Relaxed structures: BaRh2In

Films of BaRh2In with (10-10) faces were cut to different thicknesses. Each has the bulk's composition, and bare surfaces. Indices refer to the conventional cell of the ordered crystal (P63/mmc). The in-plane lattice was held at the bulk's, and all atoms relaxed.

BaRh2In (P63/mmc), relaxed in PBEsol:
{"group": "P6_3/mmc", "cell": {"a": 4.611, "c": 10.912}, "sites": [["Ba", "2c", "1/3", "2/3", 0.25], ["In", "2a", 0, 0, 0], ["Rh", "4f", "1/3", "2/3", 0.5192]]}

BaRh2In (P63/mmc), relaxed in r2SCAN+D3(BJ)-ATM:
{"group": "P6_3/mmc", "cell": {"a": 4.629, "c": 11.019}, "sites": [["Ba", "2c", "1/3", "2/3", 0.25], ["In", "2a", 0, 0, 0], ["Rh", "4f", "1/3", "2/3", 0.5191]]}

The (10-10) surface of BaRh2In (P63/mmc), 4.0 Å film, relaxed in r2SCAN:
8
Lattice="4.64 0 0 0 11.1103 0 0 0 15.6617" pbc="T T F"
Ba 0 2.778 5.955
Rh 0 6.962 7.43
Rh 0 9.704 7.43
In 2.32 0 7.831
In 2.32 5.555 7.831
Rh 0 1.406 8.232
Rh 0 4.149 8.232
Ba 0 8.333 9.707

The (10-10) surface of BaRh2In (P63/mmc), 4.0 Å film, relaxed in PBEsol:
8
Lattice="4.6111 0 0 0 10.912 0 0 0 15.6617" pbc="T T F"
Ba 0 2.728 5.902
Rh 0 6.85 7.466
Rh 0 9.518 7.466
In 2.306 0 7.831
In 2.306 5.456 7.831
Rh 0 1.394 8.196
Rh 0 4.062 8.196
Ba 0 8.184 9.76

The (10-10) surface of BaRh2In (P63/mmc), 4.0 Å film, relaxed in r2SCAN+D3(BJ)-ATM:
8
Lattice="4.6289 0 0 0 11.0193 0 0 0 15.6617" pbc="T T F"
Ba 0 2.755 5.952
Rh 0 6.907 7.413
Rh 0 9.622 7.413
In 2.314 0 7.831
In 2.314 5.51 7.831
Rh 0 1.398 8.249
Rh 0 4.112 8.249
Ba 0 8.264 9.709

The (10-10) surface of BaRh2In (P63/mmc), 8.0 Å film, relaxed in r2SCAN:
16
Lattice="4.64 0 0 0 11.1103 0 0 0 19.6543" pbc="T T F"
Ba 0 2.778 6.323
Rh 0 0.174 6.605
Rh 0 5.382 6.605
In 2.32 0.04 7.754
In 2.32 5.515 7.754
Ba 0 8.333 9.012
Rh 0 0.234 9.228
Rh 0 5.321 9.228
Rh 2.32 5.789 10.427
Rh 2.32 10.877 10.427
Ba 2.32 2.778 10.642
In 0 5.595 11.9
In 0 11.071 11.9
Rh 2.32 5.729 13.05
Rh 2.32 10.937 13.05
Ba 2.32 8.333 13.331

The (10-10) surface of BaRh2In (P63/mmc), 8.0 Å film, relaxed in PBEsol:
16
Lattice="4.6111 0 0 0 10.912 0 0 0 19.6543" pbc="T T F"
Ba 0 2.728 6.328
Rh 0 0.165 6.618
Rh 0 5.291 6.618
In 2.306 0.033 7.764
In 2.306 5.423 7.764
Ba 0 8.184 9.063
Rh 0 0.24 9.233
Rh 0 5.216 9.233
Rh 2.306 5.696 10.421
Rh 2.306 10.672 10.421
Ba 2.306 2.728 10.591
In 0 5.489 11.89
In 0 10.879 11.89
Rh 2.306 5.621 13.036
Rh 2.306 10.747 13.036
Ba 2.306 8.184 13.326

The (10-10) surface of BaRh2In (P63/mmc), 8.0 Å film, relaxed in r2SCAN+D3(BJ)-ATM:
16
Lattice="4.6289 0 0 0 11.0193 0 0 0 19.6543" pbc="T T F"
Ba 0 2.755 6.341
Rh 0 0.145 6.603
Rh 0 5.364 6.603
In 2.314 0.028 7.756
In 2.314 5.481 7.756
Ba 0 8.264 9.014
Rh 0 0.237 9.227
Rh 0 5.273 9.227
Rh 2.314 5.746 10.427
Rh 2.314 10.782 10.427
Ba 2.314 2.755 10.64
In 0 5.538 11.899
In 0 10.991 11.899
Rh 2.314 5.655 13.052
Rh 2.314 10.874 13.052
Ba 2.314 8.264 13.313

The (10-10) surface of BaRh2In (P63/mmc), 12.0 Å film, relaxed in r2SCAN:
24
Lattice="4.64 0 0 0 11.1103 0 0 0 23.6468" pbc="T T F"
Ba 0 2.778 6.325
Rh 0 0.129 6.595
Rh 0 5.427 6.595
In 2.32 5.557 7.724
In 2.32 11.109 7.724
Ba 0 8.333 8.898
Rh 0 0.22 9.187
Rh 0 5.335 9.187
Rh 2.32 5.707 10.443
Rh 2.32 10.958 10.443
Ba 2.32 2.778 10.468
In 0 0 11.823
In 0 5.555 11.823
Rh 2.32 0.152 13.204
Rh 2.32 5.403 13.204
Ba 2.32 8.333 13.179
Rh 0 5.775 14.459
Rh 0 10.891 14.459
Ba 0 2.778 14.749
In 2.32 0.002 15.923
In 2.32 5.553 15.923
Rh 0 5.684 17.052
Rh 0 10.982 17.052
Ba 0 8.333 17.321

The (10-10) surface of BaRh2In (P63/mmc), 12.0 Å film, relaxed in PBEsol:
24
Lattice="4.6111 0 0 0 10.912 0 0 0 23.6468" pbc="T T F"
Ba 0 2.728 6.388
Rh 0 0.118 6.617
Rh 0 5.338 6.617
In 2.306 5.481 7.751
In 2.306 10.887 7.751
Ba 0 8.184 8.975
Rh 0 0.229 9.2
Rh 0 5.227 9.2
Ba 2.306 2.728 10.463
Rh 2.306 5.62 10.452
Rh 2.306 10.748 10.452
In 0 0 11.823
In 0 5.456 11.823
Rh 2.306 0.164 13.194
Rh 2.306 5.292 13.194
Ba 2.306 8.184 13.183
Rh 0 5.685 14.447
Rh 0 10.683 14.447
Ba 0 2.728 14.672
In 2.306 0.025 15.895
In 2.306 5.431 15.895
Rh 0 5.574 17.03
Rh 0 10.794 17.03
Ba 0 8.184 17.259

The (10-10) surface of BaRh2In (P63/mmc), 12.0 Å film, relaxed in r2SCAN+D3(BJ)-ATM:
24
Lattice="4.6289 0 0 0 11.0193 0 0 0 23.6468" pbc="T T F"
Ba 0 2.755 6.34
Rh 0 0.107 6.597
Rh 0 5.403 6.597
In 2.314 5.52 7.731
In 2.314 11.009 7.731
Ba 0 8.264 8.926
Rh 0 0.227 9.19
Rh 0 5.283 9.19
Rh 2.314 5.667 10.445
Rh 2.314 10.862 10.445
Ba 2.314 2.755 10.473
In 0 0 11.823
In 0 5.51 11.823
Rh 2.314 0.157 13.202
Rh 2.314 5.353 13.202
Ba 2.314 8.264 13.174
Rh 0 5.737 14.457
Rh 0 10.792 14.457
Ba 0 2.755 14.721
In 2.314 0.01 15.916
In 2.314 5.499 15.916
Rh 0 5.617 17.05
Rh 0 10.912 17.05
Ba 0 8.264 17.307
